VRuCuAu (Pmmm)

This crystal was derived from VRuPt2 (P4/mmm) by replacing 50% of the Pt by Au in an ordered pattern, then replacing Pt by Cu.

The geometry is from r2SCAN (our DFT code, 500 eV cutoff) under symmetry constraints. Single-point runs followed with PBEsol+SOC (VASP). Values from PBEsol (our DFT code) follow a separate relaxation.

Computing times, on virtual CPUs of a shared Intel Xeon server
Method | k-points | One run
r2SCAN (our DFT code) | 9×9×9 | 2.5 min on 1 CPU
PBEsol (our DFT code) | 9×9×9 | 1.8 min on 1 CPU
PBEsol+SOC (VASP) | 9×9×9 | not given
r2SCAN (our DFT code, second run) | 9×9×9 | 2.6 min on 1 CPU
PBEsol+DMFT (w2dynamics) | 14×12×12 | not given
One run is the wall time to compute the 4-atom cell from scratch, at fixed geometry with those k-points, plus any analysis of its bands, orbitals and charges, which differs between methods. DMFT's k-points and times are for primitive cells, which can have fewer atoms, and one run covers its bands and all the iterations of its loop.

A machine-learned potential finds that this structure, once disturbed, distorts and gains at least 12 meV per atom. r2SCAN tends to overstate a metal's moments. The density of states is a broadened average over interpolated bands, and can be 20% or more from the value at the Fermi level itself. Bulk VRuCuAu was computed with parallel spins. At its relaxed geometry under PBEsol, the lower of two antiparallel starts ends within 15 meV per magnetic atom, so the true order is left open. That test may not hold for r2SCAN, which finds much larger moments.

The crystal is orthorhombic (Pmmm). Its primitive cell in JSON:
{"lattice_angstrom": [[0.0, 0.0, 3.7338], [-3.5434, 0.0, 0.0], [0.0, -4.2207, 0.0]], "species": ["V", "Ru", "Au", "Cu"], "fractional": [[0.0, 0.0, 0.0], [0.5, 0.5, 0.0], [0.0, 0.5, 0.5], [0.5, 0.0, 0.5]]}

At 0 K, r2SCAN finds no imaginary vibration at the zone centre, though the machine-learned potential PET-OMat-S finds it unstable, with imaginary vibration in a supercell of 32 atoms (down to 49i cm⁻¹).

Formation energy (eV/atom): PBEsol gives 0.015
Spin moment per atom (μB): PBEsol gives 0.23, PBEsol+SOC gives 0.23
Volume per atom (Å³): PBEsol gives 13.60
Bulk modulus (GPa): PBEsol gives 220
Density of states at E_F (states/eV per atom): PBEsol gives 0.64, PBEsol+SOC gives 0.65
Shear modulus (GPa): PBEsol gives 82

Dynamical mean-field theory (PBEsol+DMFT in w2dynamics; U = 4.7 eV and J = 0.62 eV on Ru d; U = 4.9 eV and J = 0.64 eV on V d) describes the paramagnet at 600 K. Such results depend on U and J. The paramagnet is a metal whose quasiparticles are damped, so its mass enhancement is rough. It has a mass enhancement of 1.7 and unscreened d moments of up to 0.8 μB.